Relaxed structures: Lu2AsPO8

Biaxial strain was applied to Lu2AsPO8 in the (100) plane. Positive strain is tensile. The atoms and the rest of the lattice relaxed, so that the only stress is the imposed one.

Lu2AsPO8 (I-4m2), -1.6% biaxial strain in the (100) plane, relaxed in PBEsol (VASP):
{"group": "Imm2", "cell": {"a": 6.733, "b": 6.903, "c": 5.957}, "sites": [["As", "2b", 0, 0.5, 0.7531], ["Lu", "2a", 0, 0, 0.9979], ["Lu", "2b", 0, 0.5, 0.251], ["O", "4c", 0.1781, 0, 0.6622], ["O", "4c", 0.1876, 0.5, 0.5647], ["O", "4d", 0, 0.1757, 0.3367], ["O", "4d", 0, 0.313, 0.9365], ["P", "2a", 0, 0, 0.4978]]}

Lu2AsPO8 (I-4m2), -0.8% biaxial strain in the (100) plane, relaxed in PBEsol (VASP):
{"group": "Imm2", "cell": {"a": 6.788, "b": 6.872, "c": 6.005}, "sites": [["As", "2b", 0, 0.5, 0.7515], ["Lu", "2a", 0, 0, 0.9989], ["Lu", "2b", 0, 0.5, 0.2505], ["O", "4c", 0.1771, 0, 0.6622], ["O", "4c", 0.187, 0.5, 0.5646], ["O", "4d", 0, 0.1759, 0.3374], ["O", "4d", 0, 0.3133, 0.9359], ["P", "2a", 0, 0, 0.499]]}

Lu2AsPO8 (I-4m2), +0.8% biaxial strain in the (100) plane, relaxed in PBEsol (VASP):
{"group": "Imm2", "cell": {"a": 6.814, "b": 6.897, "c": 6.102}, "sites": [["As", "2b", 0, 0.5, 0.7513], ["Lu", "2a", 0, 0, 0.999], ["Lu", "2b", 0, 0.5, 0.2504], ["O", "4c", 0.1763, 0, 0.6615], ["O", "4c", 0.1861, 0.5, 0.5651], ["O", "4d", 0, 0.1751, 0.3383], ["O", "4d", 0, 0.3143, 0.9353], ["P", "2a", 0, 0, 0.4991]]}

Lu2AsPO8 (I-4m2), +1.6% biaxial strain in the (100) plane, relaxed in PBEsol (VASP):
{"group": "Imm2", "cell": {"a": 6.787, "b": 6.952, "c": 6.151}, "sites": [["As", "2b", 0, 0.5, 0.7524], ["Lu", "2a", 0, 0, 0.9979], ["Lu", "2b", 0, 0.5, 0.2507], ["O", "4c", 0.1766, 0, 0.661], ["O", "4c", 0.186, 0.5, 0.5656], ["O", "4d", 0, 0.1741, 0.3389], ["O", "4d", 0, 0.315, 0.9349], ["P", "2a", 0, 0, 0.4983]]}

Lu2AsPO8 (I-4m2), +1.6% biaxial strain in the (100) plane, other dimensions held, relaxed in PBEsol (VASP):
{"group": "Imm2", "cell": {"a": 6.843, "b": 6.952, "c": 6.151}, "sites": [["As", "2b", 0, 0.5, 0.7515], ["Lu", "2a", 0, 0, 0.9988], ["Lu", "2b", 0, 0.5, 0.2503], ["O", "4c", 0.1756, 0, 0.6612], ["O", "4c", 0.1854, 0.5, 0.5653], ["O", "4d", 0, 0.174, 0.3388], ["O", "4d", 0, 0.3153, 0.935], ["P", "2a", 0, 0, 0.499]]}
